Relaxed structures: WSeS

One point defect at a time was put into WSeS: S vacancy (site 2 of 2); Se vacancy (site 2 of 2); W vacancy (next to 3 S and 3 Se). The perfect cell has 36 atoms. Its lattice was held, and the atoms relaxed.

A neutral S vacancy (site 2 of 2) in WSeS (P-6m2), 36-atom cell, relaxed in r2SCAN+D3(BJ) (VASP):
{"group": "P31m", "cell": {"a": 5.598, "c": 25.494}, "sites": [["S", "1a", 0, 0, 0.5666], ["S", "2b", "1/3", "2/3", 0.5654], ["S", "2b", "1/3", "2/3", 0.6859], ["S", "3c", 0, 0.3329, 0.8049], ["S", "3c", 0, 0.3332, 0.4444], ["Se", "1a", 0, 0, 0.0583], ["Se", "1a", 0, 0, 0.1909], ["Se", "2b", "1/3", "2/3", 0.0583], ["Se", "2b", "1/3", "2/3", 0.1909], ["Se", "3c", 0, 0.3334, 0.3178], ["Se", "3c", 0, 0.3334, 0.9316], ["W", "1a", 0, 0, 0.3844], ["W", "1a", 0, 0, 0.8649], ["W", "2b", "1/3", "2/3", 0.3845], ["W", "2b", "1/3", "2/3", 0.8649], ["W", "3c", 0, 0.3301, 0.6258], ["W", "3c", 0, 0.3333, 0.1246]]}

A neutral S vacancy (site 2 of 2) in WSeS (P-6m2), 36-atom cell, relaxed in PBE+D3(BJ) (VASP):
{"group": "P31m", "cell": {"a": 5.569, "c": 24.943}, "sites": [["S", "1a", 0, 0, 0.5643], ["S", "2b", "1/3", "2/3", 0.5635], ["S", "2b", "1/3", "2/3", 0.6876], ["S", "3c", 0, 0.333, 0.8037], ["S", "3c", 0, 0.3331, 0.4458], ["Se", "1a", 0, 0, 0.0562], ["Se", "1a", 0, 0, 0.1934], ["Se", "2b", "1/3", "2/3", 0.0562], ["Se", "2b", "1/3", "2/3", 0.1934], ["Se", "3c", 0, 0.3334, 0.9346], ["Se", "3c", 0, 0.3334, 0.315], ["W", "1a", 0, 0, 0.384], ["W", "1a", 0, 0, 0.8656], ["W", "2b", "1/3", "2/3", 0.384], ["W", "2b", "1/3", "2/3", 0.8655], ["W", "3c", 0, 0.3296, 0.6257], ["W", "3c", 0, 0.3333, 0.1248]]}

A neutral Se vacancy (site 2 of 2) in WSeS (P-6m2), 36-atom cell, relaxed in r2SCAN+D3(BJ) (VASP):
{"group": "P31m", "cell": {"a": 5.598, "c": 25.494}, "sites": [["S", "1a", 0, 0, 0.5642], ["S", "1a", 0, 0, 0.6851], ["S", "2b", "1/3", "2/3", 0.5642], ["S", "2b", "1/3", "2/3", 0.6851], ["S", "3c", 0, 0.3333, 0.8055], ["S", "3c", 0, 0.3336, 0.4437], ["Se", "1a", 0, 0, 0.0573], ["Se", "2b", "1/3", "2/3", 0.0614], ["Se", "2b", "1/3", "2/3", 0.1918], ["Se", "3c", 0, 0.3327, 0.3171], ["Se", "3c", 0, 0.3335, 0.9321], ["W", "1a", 0, 0, 0.3839], ["W", "1a", 0, 0, 0.8655], ["W", "2b", "1/3", "2/3", 0.3837], ["W", "2b", "1/3", "2/3", 0.8654], ["W", "3c", 0, 0.3163, 0.126], ["W", "3c", 0, "1/3", 0.6247]]}

A neutral Se vacancy (site 2 of 2) in WSeS (P-6m2), 36-atom cell, relaxed in PBE+D3(BJ) (VASP):
{"group": "P31m", "cell": {"a": 5.569, "c": 24.943}, "sites": [["S", "1a", 0, 0, 0.5625], ["S", "1a", 0, 0, 0.687], ["S", "2b", "1/3", "2/3", 0.5625], ["S", "2b", "1/3", "2/3", 0.687], ["S", "3c", 0, 0.3332, 0.804], ["S", "3c", 0, 0.3336, 0.4455], ["Se", "1a", 0, 0, 0.0549], ["Se", "2b", "1/3", "2/3", 0.059], ["Se", "2b", "1/3", "2/3", 0.1939], ["Se", "3c", 0, 0.3324, 0.3147], ["Se", "3c", 0, 0.3336, 0.9348], ["W", "1a", 0, 0, 0.3838], ["W", "1a", 0, 0, 0.8658], ["W", "2b", "1/3", "2/3", 0.3836], ["W", "2b", "1/3", "2/3", 0.8658], ["W", "3c", 0, 0.3174, 0.1259], ["W", "3c", 0, "1/3", 0.6247]]}

A neutral W vacancy (next to 3 S and 3 Se) in WSeS (P-6m2), 36-atom cell, spin-polarized, relaxed in r2SCAN+D3(BJ) (VASP):
{"group": "P31m", "cell": {"a": 5.598, "c": 25.494}, "sites": [["S", "1a", 0, 0, 0.5636], ["S", "1a", 0, 0, 0.6844], ["S", "2b", "1/3", "2/3", 0.5636], ["S", "2b", "1/3", "2/3", 0.6844], ["S", "3c", 0, 0.3333, 0.8049], ["S", "3c", 0, 0.3396, 0.4449], ["Se", "1a", 0, 0, 0.0584], ["Se", "1a", 0, 0, 0.1911], ["Se", "2b", "1/3", "2/3", 0.0583], ["Se", "2b", "1/3", "2/3", 0.191], ["Se", "3c", 0, 0.3333, 0.9314], ["Se", "3c", 0, 0.3423, 0.3203], ["W", "1a", 0, 0, 0.8647], ["W", "2b", "1/3", "2/3", 0.39], ["W", "2b", "1/3", "2/3", 0.8647], ["W", "3c", 0, 0.3334, 0.1246], ["W", "3c", 0, 0.3335, 0.624]]}
